Relaxed structures: PbS

Films of PbS with (110) faces were cut to different thicknesses. Each has the bulk's composition, and bare surfaces. The in-plane lattice was held at the bulk's, and all atoms relaxed.

The (110) surface of PbS (Fm-3m), 10.4 Å film, relaxed in PBEsol (VASP):
10
Lattice="4.1733 0 0 0 5.9019 0 0 0 21.3478" pbc="T T F"
Pb 2.087 0 6.626
S 2.087 2.951 6.6
S 0 0 8.493
Pb 0 2.951 8.486
Pb 2.087 0 10.674
S 2.087 2.951 10.674
S 0 0 12.855
Pb 0 2.951 12.862
Pb 2.087 0 14.722
S 2.087 2.951 14.748

The (110) surface of PbS (Fm-3m), 14.6 Å film, relaxed in PBEsol (VASP):
14
Lattice="4.1733 0 0 0 5.9019 0 0 0 25.5217" pbc="T T F"
Pb 2.087 0 6.607
S 2.087 2.951 6.59
S 0 0 8.443
Pb 0 2.951 8.443
Pb 2.087 0 10.718
S 2.087 2.951 10.716
S 0 0 12.761
Pb 0 2.951 12.761
Pb 2.087 0 14.804
S 2.087 2.951 14.805
S 0 0 17.079
Pb 0 2.951 17.079
Pb 2.087 0 18.914
S 2.087 2.951 18.932

The (110) surface of PbS (Fm-3m), 18.8 Å film, relaxed in PBEsol (VASP):
18
Lattice="4.1733 0 0 0 5.9019 0 0 0 29.6955" pbc="T T F"
Pb 2.087 0 6.591
S 2.087 2.951 6.584
S 0 0 8.412
Pb 0 2.951 8.422
Pb 2.087 0 10.73
S 2.087 2.951 10.736
S 0 0 12.72
Pb 0 2.951 12.724
Pb 2.087 0 14.848
S 2.087 2.951 14.848
S 0 0 16.976
Pb 0 2.951 16.971
Pb 2.087 0 18.965
S 2.087 2.951 18.96
S 0 0 21.284
Pb 0 2.951 21.273
Pb 2.087 0 23.105
S 2.087 2.951 23.111
